Relaxed structures: HfZr3O8

In HfZr3O8, every Hf atom was replaced by Si, Ti, Ge or Nb. Each began in the structure of HfZr3O8, and the atoms and the lattice relaxed within its symmetry.

SiZr3O8 (Pmm2), unstable to distortion according to a learned potential, relaxed in LDA (VASP):
{"group": "Pmm2", "cell": {"a": 3.558, "b": 6.683, "c": 5.226}, "sites": [["O", "1c", 0.5, 0, 0.2018], ["O", "1c", 0.5, 0, 0.7119], ["O", "1d", 0.5, 0.5, 0.1389], ["O", "1d", 0.5, 0.5, 0.6589], ["O", "2g", 0, 0.2786, 0.2985], ["O", "2g", 0, 0.285, 0.8378], ["Si", "1b", 0, 0.5, 0.038], ["Zr", "1a", 0, 0, 0.9989], ["Zr", "2h", 0.5, 0.2547, 0.4895]]}

TiZr3O8 (Pmm2), unstable to distortion according to a learned potential, relaxed in LDA (VASP):
{"group": "Pmm2", "cell": {"a": 3.514, "b": 7.026, "c": 5.107}, "sites": [["O", "1c", 0.5, 0, 0.2128], ["O", "1c", 0.5, 0, 0.7128], ["O", "1d", 0.5, 0.5, 0.1689], ["O", "1d", 0.5, 0.5, 0.6917], ["O", "2g", 0, 0.2548, 0.2977], ["O", "2g", 0, 0.2611, 0.8097], ["Ti", "1b", 0, 0.5, 0.9932], ["Zr", "1a", 0, 0, 0.006], ["Zr", "2h", 0.5, 0.2519, 0.4999]]}

GeZr3O8 (Pmm2), unstable to distortion according to a learned potential, relaxed in LDA (VASP):
{"group": "Pmm2", "cell": {"a": 3.501, "b": 7.0, "c": 5.222}, "sites": [["Ge", "1b", 0, 0.5, 0.99], ["O", "1c", 0.5, 0, 0.211], ["O", "1c", 0.5, 0, 0.7187], ["O", "1d", 0.5, 0.5, 0.149], ["O", "1d", 0.5, 0.5, 0.6553], ["O", "2g", 0, 0.2457, 0.3072], ["O", "2g", 0, 0.2703, 0.823], ["Zr", "1a", 0, 0, 0.0141], ["Zr", "2h", 0.5, 0.2484, 0.5007]]}

NbZr3O8 (Pmm2), relaxed in LDA (VASP):
{"group": "Pmm2", "cell": {"a": 3.552, "b": 7.095, "c": 5.058}, "sites": [["Nb", "1b", 0, 0.5, 0.0008], ["O", "1c", 0.5, 0, 0.2134], ["O", "1c", 0.5, 0, 0.712], ["O", "1d", 0.5, 0.5, 0.1958], ["O", "1d", 0.5, 0.5, 0.713], ["O", "2g", 0, 0.2533, 0.2879], ["O", "2g", 0, 0.2542, 0.7928], ["Zr", "1a", 0, 0, 0.0018], ["Zr", "2h", 0.5, 0.2509, 0.5008]]}

GeZr3O8 (Pmm2), held on the lattice of HfZr3O8, relaxed in LDA (VASP):
{"group": "Pmm2", "cell": {"a": 3.554, "b": 7.107, "c": 5.103}, "sites": [["Ge", "1b", 0, 0.5, 0.9826], ["O", "1c", 0.5, 0, 0.2121], ["O", "1c", 0.5, 0, 0.7195], ["O", "1d", 0.5, 0.5, 0.1527], ["O", "1d", 0.5, 0.5, 0.6583], ["O", "2g", 0, 0.24, 0.3084], ["O", "2g", 0, 0.2706, 0.8203], ["Zr", "1a", 0, 0, 0.0163], ["Zr", "2h", 0.5, 0.2486, 0.5006]]}
